Relaxed structures: MnRhCoSn

Films of MnRhCoSn with (110) faces were cut to different thicknesses. Each has the bulk's composition, and bare surfaces. The in-plane lattice was held at the bulk's, and all atoms relaxed.

MnRhCoSn (F-43m), spin-polarized, relaxed in PBEsol:
{"group": "F-43m", "cell": {"a": 6.076}, "sites": [["Co", "4c", 0.25, 0.25, 0.25], ["Mn", "4a", 0, 0, 0], ["Rh", "4d", 0.25, 0.25, 0.75], ["Sn", "4b", 0, 0, 0.5]]}

The (110) surface of MnRhCoSn (F-43m), 4.3 Å film, spin-polarized, relaxed in PBEsol:
8
Lattice="6.0758 0 0 0 4.2962 0 0 0 15.1482" pbc="T T F"
Sn 6.017 2.148 6.255
Mn 3.081 2.148 6.529
Rh 1.546 0 6.624
Co 4.545 0 6.764
Co 1.507 2.148 8.384
Rh 4.584 2.148 8.524
Mn 0.043 0 8.619
Sn 2.979 0 8.893

The (110) surface of MnRhCoSn (F-43m), 4.3 Å film, spin-polarized, relaxed in r2SCAN:
8
Lattice="6.1372 0 0 0 4.3397 0 0 0 15.1482" pbc="T T F"
Sn 6.12 2.17 6.297
Mn 3.082 2.17 6.472
Rh 1.53 0 6.617
Co 4.611 0 6.653
Co 1.542 2.17 8.495
Rh 4.599 2.17 8.531
Mn 0.013 0 8.676
Sn 3.052 0 8.851

The (110) surface of MnRhCoSn (F-43m), 6.4 Å film, spin-polarized, relaxed in PBEsol:
12
Lattice="6.0758 0 0 0 4.2962 0 0 0 17.2963" pbc="T T F"
Sn 6.019 2.148 6.281
Rh 1.453 0 6.615
Mn 3.043 2.148 6.569
Co 4.664 0 6.722
Mn 0.022 0 8.648
Sn 3.037 0 8.648
Co 1.431 2.148 8.648
Rh 4.644 2.148 8.648
Co 4.664 0 10.574
Rh 1.453 0 10.681
Mn 3.043 2.148 10.727
Sn 6.019 2.148 11.015

The (110) surface of MnRhCoSn (F-43m), 6.4 Å film, spin-polarized, relaxed in r2SCAN (doubtful):
12
Lattice="6.1372 0 0 0 4.3397 0 0 0 17.2963" pbc="T T F"
Sn 6.105 2.17 6.322
Mn 3.077 2.17 6.51
Rh 1.513 0 6.56
Co 4.645 0 6.574
Mn 0.003 0 8.648
Sn 3.084 0 8.648
Co 1.478 2.17 8.648
Rh 4.645 2.17 8.648
Rh 1.513 0 10.736
Co 4.645 0 10.722
Mn 3.077 2.17 10.786
Sn 6.105 2.17 10.975

The (110) surface of MnRhCoSn (F-43m), 8.6 Å film, spin-polarized, relaxed in PBEsol:
16
Lattice="6.0758 0 0 0 4.2962 0 0 0 19.4445" pbc="T T F"
Sn 6.028 2.148 6.284
Mn 3.047 2.148 6.513
Rh 1.473 0 6.625
Co 4.631 0 6.715
Co 1.495 2.148 8.596
Rh 4.583 2.148 8.608
Mn 0.01 0 8.675
Sn 3.036 0 8.694
Rh 1.545 0 10.836
Co 4.533 0 10.849
Mn 3.048 2.148 10.769
Sn 6.073 2.148 10.751
Co 1.593 2.148 12.73
Rh 4.511 2.148 12.82
Mn 0.009 0 12.932
Sn 2.99 0 13.16

The (110) surface of MnRhCoSn (F-43m), 8.6 Å film, spin-polarized, relaxed in r2SCAN:
16
Lattice="6.1372 0 0 0 4.3397 0 0 0 19.4445" pbc="T T F"
Sn 6.108 2.17 6.306
Mn 3.073 2.17 6.488
Rh 1.511 0 6.55
Co 4.64 0 6.571
Co 1.511 2.17 8.602
Rh 4.626 2.17 8.624
Mn 0.007 0 8.651
Sn 3.073 0 8.654
Rh 1.557 0 10.82
Co 4.58 0 10.842
Sn 0.004 2.17 10.79
Mn 3.076 2.17 10.793
Co 1.572 2.17 12.873
Rh 4.579 2.17 12.894
Mn 0.004 0 12.957
Sn 3.039 0 13.138
